Computed properties of Cu2AgF4 (Cmmm)

This crystal was built from Li2AgF4 (P2/c) by replacing Li by Cu.

How was it computed?
The DFT code relaxed the cell in PBE, with the DFT code's soft PAW datasets, plane waves to 420 eV, Gaussian smearing of 0.1 eV. That geometry also served for r2SCAN. A copy was also relaxed with the machine-learned potential SevenNet-0.

Computing times, on virtual CPUs of a shared Intel Xeon (Granite Rapids) server
Method | k-points | One run
PBE | 7×7×11 | 3.2 min on 1 CPU
r2SCAN | 7×7×11 | 1.7 min on 2 CPUs
SevenNet-0 | n/a | under 1 s on 1 CPU
One run is the wall time to compute the 7-atom cell from scratch, at fixed geometry with those k-points, plus any analysis of its bands, orbitals and charges, which differs between methods.

A machine-learned potential finds that this structure, once disturbed, distorts and gains at least 15 meV per atom. The density of states is a broadened average over interpolated bands, and can be 20% or more from the value at the Fermi level itself. PBE often misses the gap of magnetic compounds like this one. Bulk Cu2AgF4 was computed with parallel spins. At its relaxed geometry under PBE, the lower of two antiparallel starts ends within 15 meV per magnetic atom, so the true order is left open.

What does the calculation predict?
Property | PBE | SevenNet-0 | r2SCAN
Formation energy (eV/atom) | −1.145 | −1.160 | n/a
Spin moment per atom (μB) | 0.14 | n/a | 0.14
Volume per atom (Å³) | 14.92 | 14.30 | n/a
Density of states at E_F (states/eV per atom) | 0.51 | n/a | 0.43

It has no band gap in PBE, and the states at the Fermi level are mainly Cu d.

What is known of its stability?
At 0 K, SevenNet-0 finds it unstable, with imaginary vibration at the zone centre (down to 40i cm⁻¹).

Where are the atoms?
{"space_group": "Cmmm (No. 65)", "abc_angstrom": [6.064, 9.292, 3.708], "angles": [90, 90, 90], "sites": [["Cu", "4i", 0, 0.167, 0], ["F", "4j", 0, 0.2109, 0.5], ["F", "4g", 0.2411, 0, 0], ["Ag", "2c", 0, 0.5, 0.5]]}